Crystal record: NaGdTiO4 (Pbcm)

The starting structure is Materials Project mp-541513.

VASP relaxed the atoms and the lattice in PBE+U, with PBE PAW potentials (O, Na_pv, Ti_pv, Gd), a 520 eV cutoff, Gaussian smearing of 0.05 eV, U = 6 eV on Gd f and 2×4×4 k-points along the computed cell's own vectors. The spins are collinear and spin–orbit coupling is left out, so no moment has an orbital part. An atom's moment is the part within a sphere round it, so the atoms' moments needn't add up to the cell's. In a test, a search of spin orders like the one below ended with antiparallel spins for three in four known antiferromagnets, and with parallel ones for seven in eight ferromagnets.

Computing times, on virtual CPUs of a shared server
Method | k-points | Work | Runs | Total CPU time
PBE+U (VASP) | 2×4×4 | 1 cell of 28 atoms, relaxed | 4 | 10 h
A total includes any relaxation, mostly from another method's geometry, and further runs for band edges, spin states, other properties or references, whose cells and meshes can differ.

The PBE+U formation energy is against the pure elements, each relaxed by the same method. It includes the fitted corrections of Wang et al. (2021) that the Materials Project uses: −0.687 eV for each O. In a test on known compounds, such values lay typically 0.05 eV per atom from measured enthalpies, and over 0.18 in one case of ten. It doesn't show whether the crystal is stable against other compounds.

Net spin moment of the 28-atom cell: PBE+U gives 28.00 μB
Formation energy: PBE+U gives −3.352 eV/atom
Volume: PBE+U gives 13.03 Å³ per atom

In PBE+U the state given has parallel spins, and a gap at the computed k-points. Its spins started with sizes of 0.6 μB on Ti and 7 μB on Gd. The crystal was first relaxed from a start with parallel spins, and two other patterns of signs were then tried at that geometry. The first state is the one given. The nearest other had antiparallel spins that cancel, and lay within 1 meV per atom of Gd of it, above or below. So small a difference leaves the true order open. The relaxation kept the symmetry of the atoms and their starting spins. Any distortions of under 0.02 Å were then averaged out.

The crystal is orthorhombic, Pbcm (No. 57), with a = 12.682 Å, b = 5.423 Å, c = 5.306 Å. These and the sites are of the conventional cell, and the computed one has 28 atoms.

Element | Site | Position | Spin moment in PBE+U (μB)
O | 4c | 0.2168, 1/4, 0 | −0.01
O | 4c | 0.2438, 3/4, 0 | −0.01
O | 4d | 0.0657, 0.9370, 1/4 | −0.03
O | 4d | 0.4040, 0.0414, 1/4 | 0.00
Na | 4d | 0.4146, 0.4988, 1/4 | 0.00
Ti | 4d | 0.2661, 0.0074, 1/4 | 0.00
Gd | 4d | 0.1069, 0.5218, 1/4 | 6.84